Relaxed structures: Cd2Hg2SeTe3

The Cd and Hg atoms of Cd2Hg2SeTe3 were arranged in different patterns on the sites that they share. All patterns used one cell of 16 atoms with 8 of these sites, and the atoms and the lattice relaxed.

Cd2Hg2SeTe3 (Ima2), relaxed in PBEsol (Quantum ESPRESSO):
{"group": "Ima2", "cell": {"a": 9.078, "b": 9.078, "c": 12.832}, "sites": [["Cd", "4a", 0, 0, 0.2491], ["Cd", "4b", 0.25, 0.2368, 0.5067], ["Hg", "4a", 0, 0, 0.7429], ["Hg", "4b", 0.25, 0.7404, 0.0018], ["Se", "4b", 0.25, 0.5019, 0.1263], ["Te", "4b", 0.25, 0.0007, 0.1231], ["Te", "8c", 0.0025, 0.2499, 0.3751]]}

Cd2Hg2SeTe3 (P1), relaxed in PBEsol (Quantum ESPRESSO):
16
Lattice="4.5366 -4.5403 6.4086 -4.5387 4.5439 6.4127 -4.54 -4.5416 6.4101" pbc="T T T"
Cd 0.001 -2.147 3.281
Hg -2.284 0.008 6.328
Cd -2.264 -4.529 6.397
Hg 2.259 -4.525 6.389
Te -2.269 -2.268 8.021
Te -2.286 2.283 8.013
Hg 0.001 -6.731 9.646
Cd -4.538 -2.39 9.673
Cd -0.005 -2.389 9.68
Se -0.003 -4.553 11.224
Se -4.541 -4.535 11.245
Te -4.55 0 11.169
Te 0.006 -0.01 11.187
Hg -2.258 -4.535 12.737
Te -2.276 -6.804 14.435
Te -2.254 -2.262 14.422

Cd2Hg2SeTe3 (Cm), relaxed in r2SCAN (VASP):
{"group": "Cm", "cell": {"a": 15.835, "b": 9.155, "c": 9.156, "beta": 125.31}, "sites": [["Cd", "2a", 0.2386, 0.5, 0.4887], ["Cd", "2a", 0.2524, 0.5, 0.0053], ["Cd", "4b", 0.0048, 0.2489, 0.4914], ["Hg", "2a", 0.2467, 0, 0.0004], ["Hg", "2a", 0.2469, 0, 0.4984], ["Hg", "4b", 0.0033, 0.2492, 0.0115], ["Se", "4b", 0.1263, 0.2497, 0.3758], ["Te", "2a", 0.3736, 0.5, 0.8719], ["Te", "2a", 0.3746, 0, 0.8781], ["Te", "2a", 0.3755, 0.5, 0.3798], ["Te", "2a", 0.3765, 0, 0.3767], ["Te", "4b", 0.1232, 0.2524, 0.8717]]}

Cd2Hg2SeTe3 (Cm), relaxed in PBEsol (Quantum ESPRESSO):
{"group": "Cm", "cell": {"a": 15.715, "b": 9.076, "c": 9.082, "beta": 125.3}, "sites": [["Cd", "2a", 0.2392, 0, 0.4891], ["Cd", "2a", 0.2523, 0, 0.9999], ["Cd", "4b", 0.0049, 0.2508, 0.0183], ["Hg", "2a", 0.2452, 0.5, 0.4941], ["Hg", "2a", 0.2472, 0.5, 0.994], ["Hg", "4b", 0.0037, 0.2504, 0.4943], ["Se", "4b", 0.1265, 0.2504, 0.3771], ["Te", "2a", 0.3737, 0, 0.3756], ["Te", "2a", 0.3744, 0.5, 0.3719], ["Te", "2a", 0.3756, 0, 0.8716], ["Te", "2a", 0.3764, 0.5, 0.8758], ["Te", "4b", 0.123, 0.2475, 0.8744]]}
